Relaxed structures: Hf2ZrS2Se4

Sheets with different numbers of layers were taken from layered Hf2ZrS2Se4, stacked as in the bulk. Each sheet stands free in vacuum, and its atoms and in-plane lattice relaxed.

Hf2ZrS2Se4 (C2/m), relaxed in rVV10 (our DFT code):
{"group": "C2/m", "cell": {"a": 13.893, "b": 3.763, "c": 8.883, "beta": 104.95}, "sites": [["Hf", "4i", 0.1678, 0.5, 0.3395], ["S", "4i", 0.1446, 0, 0.5235], ["Se", "4i", 0.0299, 0.5, 0.7954], ["Se", "4i", 0.1991, 0, 0.1372], ["Zr", "2a", 0, 0, 0]]}

A sheet of Hf2ZrS2Se4 (C2/m), 1 layer, relaxed in HSE06+D3 (VASP):
9
Lattice="9.8231 0.0015 0 -0.703 3.6477 0 0 0 16.2288" pbc="T T F"
Se 2.131 0.411 6.522
Se 8.372 1.613 6.542
S 4.933 2.842 6.723
Zr 0 0 8.114
Hf 6.269 1.208 8.128
Hf 2.852 2.441 8.101
S 4.187 0.807 9.506
Se 0.748 2.036 9.686
Se 6.989 3.239 9.707

A sheet of Hf2ZrS2Se4 (C2/m), 1 layer, relaxed in rVV10 (our DFT code):
9
Lattice="9.9515 0.0002 0 -0.7126 3.6979 0 0 0 16.2288" pbc="T T F"
Se 2.154 0.415 6.493
Se 8.484 1.635 6.515
S 4.998 2.881 6.704
Zr 0 0 8.114
Hf 6.351 1.224 8.124
Hf 2.887 2.474 8.105
S 4.241 0.817 9.524
Se 0.755 2.063 9.714
Se 7.085 3.283 9.736

A sheet of Hf2ZrS2Se4 (C2/m), 1 layer, relaxed in r2SCAN+D3(BJ) (our DFT code):
9
Lattice="9.8631 0.0009 0 -0.7061 3.6637 0 0 0 16.2288" pbc="T T F"
Se 2.139 0.412 6.524
Se 8.406 1.62 6.543
S 4.952 2.854 6.721
Zr 0 0 8.114
Hf 6.294 1.213 8.125
Hf 2.863 2.452 8.103
S 4.205 0.81 9.508
Se 0.751 2.045 9.686
Se 7.018 3.252 9.705

A sheet of Hf2ZrS2Se4 (C2/m), 2 layers, relaxed in HSE06+D3 (VASP):
18
Lattice="9.8151 0.0014 0 -0.7024 3.6448 0 0 0 22.3357" pbc="T T F"
Se 2.125 0.41 6.428
Se 8.36 1.611 6.439
S 4.916 2.837 6.62
Hf 6.256 1.206 8.02
Hf 2.842 2.438 8.011
Zr 9.106 3.645 8.015
S 4.181 0.806 9.413
Se 0.738 2.032 9.59
Se 6.974 3.234 9.596
Se 8.392 1.617 12.739
Se 4.813 2.818 12.746
S 2.073 0.399 12.923
Zr 6.26 1.206 14.32
Hf 2.709 2.412 14.325
Hf 9.111 3.646 14.315
S 0.636 2.013 15.716
Se 4.128 0.796 15.908
Se 7.006 3.24 15.896

A sheet of Hf2ZrS2Se4 (C2/m), 2 layers, relaxed in rVV10 (our DFT code):
18
Lattice="9.9468 0.0002 0 -0.7123 3.6962 0 0 0 22.3357" pbc="T T F"
Se 2.155 0.415 6.494
Se 8.478 1.634 6.495
S 4.976 2.876 6.687
Hf 6.341 1.222 8.095
Hf 2.879 2.472 8.114
Zr 9.231 3.696 8.101
S 4.242 0.817 9.53
Se 0.742 2.06 9.712
Se 7.07 3.279 9.705
Se 8.502 1.638 12.631
Se 4.883 2.858 12.624
S 2.096 0.404 12.806
Zr 6.341 1.222 14.235
Hf 2.746 2.446 14.221
Hf 9.231 3.696 14.241
S 0.649 2.042 15.649
Se 4.182 0.806 15.842
Se 7.094 3.284 15.841

A sheet of Hf2ZrS2Se4 (C2/m), 2 layers, relaxed in r2SCAN+D3(BJ) (our DFT code):
18
Lattice="9.8524 0.0008 0 -0.7053 3.6599 0 0 0 22.3357" pbc="T T F"
Se 2.136 0.412 6.517
Se 8.394 1.618 6.522
S 4.93 2.848 6.7
Hf 6.28 1.21 8.098
Hf 2.853 2.448 8.103
Zr 9.142 3.66 8.099
S 4.201 0.81 9.505
Se 0.739 2.04 9.676
Se 7 3.247 9.674
Se 8.424 1.623 12.662
Se 4.833 2.829 12.66
S 2.077 0.4 12.831
Zr 6.282 1.211 14.237
Hf 2.719 2.422 14.233
Hf 9.145 3.66 14.238
S 0.642 2.022 15.636
Se 4.141 0.798 15.819
Se 7.03 3.253 15.814
